Computed properties of TiRu6Si5 (Cmmm)

The starting structure is a calculated one from the Alexandria database (agm006136265).

How was it computed?
Structure relaxed by r2SCAN in our DFT code. Also run on that structure: the hybrid HSE06 (our DFT code). Relaxed separately: PBEsol (our DFT code) and the machine-learned potential PET-OMat-S.

Computing times, on virtual CPUs of a shared AMD EPYC server
Method | k-points | One run
r2SCAN (our DFT code) | 8×8×5 | 79 s on 1 CPU
r2SCAN (VASP) | 8×8×5 | not given
PBEsol (our DFT code) | 8×8×5 | 71 s on 1 CPU
r2SCAN+SOC (our DFT code) | 8×8×5 | 97 s on 2 CPUs
HSE06 (our DFT code) | 8×8×5 | 67 s on 8 CPUs
PET-OMat-S | n/a | under 1 s on 1 CPU
One run is the wall time to compute the 12-atom cell from scratch, at fixed geometry with those k-points, plus any analysis of its bands, orbitals and charges, which differs between methods.

HSE06 tends to make a metal's bands too wide and its moments too large, so a GGA is often nearer to measurement. The density of states is a broadened average over interpolated bands, and can be 20% or more from the value at the Fermi level itself.

Where are the atoms?
{"space_group": "Cmmm (No. 65)", "abc_angstrom": [4.146, 12.47, 5.865], "angles": [90, 90, 90], "sites": [["Si", "2d", 0, 0, 0.5], ["Si", "4i", 0, 0.3359, 0], ["Si", "4j", 0, 0.3333, 0.5], ["Ti", "2a", 0, 0, 0], ["Ru", "4l", 0, 0.5, 0.2583], ["Ru", "8n", 0, 0.1696, 0.2535]]}

What does the calculation predict?
Formation energy (eV/atom): r2SCAN gives −0.747, PBEsol gives −0.774, PET-OMat-S gives −0.692
Volume per atom (Å³): r2SCAN gives 12.63, PBEsol gives 12.56, PET-OMat-S gives 12.90
Bulk modulus (GPa): PBEsol gives 272, PET-OMat-S gives 241
Density of states within 0.4 eV of E_F (states/eV per atom): r2SCAN gives 0.17, HSE06 gives 0.10, PBEsol gives 0.21
Shear modulus (GPa): PBEsol gives 116, PET-OMat-S gives 110
Debye temperature from elasticity (K): PBEsol gives 521, PET-OMat-S gives 509
Highest phonon at Γ (cm⁻¹): PBEsol gives 460, PET-OMat-S gives 461

It has no band gap in r2SCAN. It has none in HSE06 either.

What is known of its stability?
At 0 K, PBEsol finds no imaginary vibration at the zone centre.